Relaxed structures: Nb4Ru5Ir

One point defect at a time was put into Nb4Ru5Ir: Nb vacancy (9-fold site); Nb vacancy (12-fold site); Ir-on-Nb antisite (12-fold site). The perfect cell has 30 atoms. Its lattice was held, and the atoms relaxed.

A neutral Nb vacancy (9-fold site) in Nb4Ru5Ir (P-1), 30-atom cell, relaxed in r2SCAN:
29
Lattice="0.9021 -4.0364 6.1149 5.8568 5.3284 0.0121 -1.602 6.6185 6.1189" pbc="T T T"
Nb 2.766 3.686 1.34
Nb -0.104 1.367 2.321
Ru 5.181 4.121 2.427
Ru 3.709 7.733 3.63
Ru 2.713 2.517 3.655
Nb 1.984 -0.024 3.833
Ru 4.392 0.463 4.927
Nb 0.361 2.979 4.914
Nb 5.1 3.107 4.852
Ru 0.907 5.783 4.879
Ru 5.356 5.783 4.901
Ir 1.459 -1.373 6.145
Ru 1.97 1.285 6.105
Ir 2.626 3.98 6.072
Ir 3.702 9.275 6.103
Ru 3.117 6.635 6.222
Ru 4.455 2.128 7.193
Nb 0.06 4.856 7.295
Ru -0.299 2.113 7.353
Nb 4.727 4.905 7.395
Ru 0.737 7.452 7.382
Nb 2.195 2.645 8.441
Nb 3.143 7.975 8.414
Ru 1.295 0.014 8.591
Ru 2.388 5.377 8.628
Ru 0.065 3.813 9.73
Nb 5.221 6.503 9.975
Nb 2.337 4.384 11.111
Ru -0.626 2.558 12.141

A neutral Nb vacancy (9-fold site) in Nb4Ru5Ir (P-1), 30-atom cell, relaxed in PBEsol:
29
Lattice="0.8761 -4.013 6.082 5.8429 5.3037 -0.0068 -1.5876 6.5545 6.0736" pbc="T T T"
Nb 2.765 3.655 1.325
Nb -0.092 1.364 2.297
Ru 5.167 4.11 2.399
Ru 2.686 2.495 3.629
Ru 3.689 7.652 3.599
Nb 1.956 -0.033 3.789
Nb 5.082 3.096 4.81
Ru 0.904 5.734 4.843
Ru 4.359 0.466 4.897
Nb 0.346 2.956 4.876
Ru 5.336 5.746 4.859
Ir 2.611 3.945 6.016
Ir 3.699 9.207 6.049
Ir 1.45 -1.363 6.099
Ru 1.952 1.274 6.059
Ru 3.11 6.581 6.167
Ru 4.418 2.106 7.143
Nb 0.067 4.804 7.234
Ru -0.31 2.081 7.298
Nb 4.711 4.854 7.336
Ru 0.751 7.393 7.306
Nb 2.179 2.612 8.391
Nb 3.142 7.92 8.366
Ru 1.29 0.016 8.529
Ru 2.383 5.333 8.558
Ru 0.049 3.761 9.663
Nb 5.188 6.445 9.885
Nb 2.32 4.348 11.029
Ru -0.646 2.527 12.076

A neutral Nb vacancy (12-fold site) in Nb4Ru5Ir (P-1), 30-atom cell, relaxed in r2SCAN:
29
Lattice="0.9021 -4.0364 6.1149 5.8568 5.3284 0.0121 -1.602 6.6185 6.1189" pbc="T T T"
Nb -0.219 1.509 2.29
Ru 5.406 4.167 2.43
Nb 3.132 4.876 3.458
Ru 2.584 2.384 3.617
Ru 3.433 7.539 3.745
Nb 1.822 -0.086 3.808
Ru 1.002 5.962 4.806
Nb 0.35 2.957 4.861
Ru 4.405 0.515 4.962
Nb 5.249 3.073 4.98
Ru 5.264 5.728 4.982
Ru 1.954 1.355 6.047
Ir 2.715 4.021 5.97
Ir 3.815 9.262 6.106
Ir 1.53 -1.3 6.198
Ru 3.12 6.677 6.394
Ru 4.363 1.962 7.24
Nb 0.183 4.905 7.164
Ru -0.341 2.08 7.347
Ru 0.679 7.39 7.426
Nb 4.715 4.876 7.527
Nb 2.049 2.806 8.384
Ru 1.545 0.146 8.498
Nb 3.142 8.075 8.519
Ru 2.391 5.409 8.689
Ru 0.072 3.826 9.765
Nb 5.293 6.469 9.961
Nb 2.307 4.554 11.286
Ru -0.646 2.564 12.129

A neutral Nb vacancy (12-fold site) in Nb4Ru5Ir (P-1), 30-atom cell, relaxed in PBEsol:
29
Lattice="0.8761 -4.013 6.082 5.8429 5.3037 -0.0068 -1.5876 6.5545 6.0736" pbc="T T T"
Nb -0.212 1.494 2.283
Ru 5.379 4.138 2.396
Nb 3.13 4.841 3.434
Ru 2.567 2.368 3.585
Ru 3.426 7.484 3.717
Nb 1.802 -0.092 3.767
Nb 0.326 2.953 4.81
Ru 0.995 5.905 4.773
Ru 4.367 0.516 4.928
Nb 5.213 3.059 4.936
Ru 5.267 5.708 4.932
Ir 2.685 3.975 5.935
Ru 1.936 1.34 5.998
Ir 3.797 9.194 6.053
Ir 1.505 -1.295 6.159
Ru 3.123 6.609 6.332
Nb 0.178 4.855 7.111
Ru 4.325 1.935 7.185
Ru -0.343 2.051 7.286
Ru 0.706 7.347 7.356
Nb 4.709 4.819 7.47
Nb 2.032 2.781 8.327
Ru 1.55 0.14 8.425
Nb 3.141 8.017 8.457
Ru 2.388 5.367 8.621
Ru 0.051 3.772 9.698
Nb 5.267 6.407 9.868
Nb 2.284 4.515 11.205
Ru -0.656 2.528 12.071

A neutral Ir-on-Nb antisite (12-fold site) in Nb4Ru5Ir (P-1), 30-atom cell, relaxed in r2SCAN:
30
Lattice="0.9021 -4.0364 6.1149 5.8568 5.3284 0.0121 -1.602 6.6185 6.1189" pbc="T T T"
Ir 3.011 3.392 1.278
Nb -0.242 1.532 2.332
Ru 5.496 4.256 2.375
Nb 3.165 4.89 3.504
Ru 2.539 2.379 3.704
Ru 3.465 7.59 3.726
Nb 1.876 -0.105 3.848
Ru 0.972 5.951 4.811
Ru 4.383 0.543 4.935
Nb 0.292 2.966 4.884
Nb 5.197 3.039 4.902
Ru 5.313 5.73 4.971
Ir 2.694 3.991 6.009
Ru 1.928 1.343 6.119
Ir 3.789 9.302 6.101
Ir 1.519 -1.302 6.215
Ru 3.125 6.661 6.373
Nb 0.225 4.85 7.127
Ru 4.373 2.015 7.233
Ru -0.348 2.088 7.36
Nb 4.744 4.898 7.471
Ru 0.576 7.369 7.493
Nb 2.074 2.77 8.408
Nb 3.06 8.154 8.432
Ru 1.543 0.106 8.546
Ru 2.389 5.417 8.661
Ru 0.055 3.847 9.736
Nb 5.181 6.524 9.942
Nb 2.308 4.492 11.244
Ru -0.628 2.602 12.061

A neutral Ir-on-Nb antisite (12-fold site) in Nb4Ru5Ir (P-1), 30-atom cell, relaxed in PBEsol:
30
Lattice="0.8761 -4.013 6.082 5.8429 5.3037 -0.0068 -1.5876 6.5545 6.0736" pbc="T T T"
Ir 2.995 3.386 1.258
Nb -0.221 1.519 2.324
Ru 5.454 4.222 2.355
Nb 3.164 4.871 3.489
Ru 2.53 2.368 3.671
Ru 3.473 7.546 3.687
Nb 1.867 -0.107 3.807
Nb 0.281 2.956 4.84
Ru 0.952 5.884 4.784
Ru 4.347 0.54 4.898
Nb 5.159 3.033 4.855
Ru 5.32 5.708 4.923
Ir 2.656 3.947 5.975
Ir 3.769 9.229 6.044
Ru 1.927 1.319 6.075
Ir 1.494 -1.306 6.171
Ru 3.123 6.596 6.298
Nb 0.206 4.795 7.079
Ru 4.347 2.009 7.176
Ru -0.35 2.057 7.303
Nb 4.73 4.846 7.406
Ru 0.615 7.314 7.409
Nb 2.055 2.74 8.355
Nb 3.063 8.086 8.371
Ru 1.527 0.1 8.485
Ru 2.383 5.371 8.589
Ru 0.033 3.793 9.672
Nb 5.153 6.463 9.849
Nb 2.288 4.446 11.16
Ru -0.645 2.565 12.006
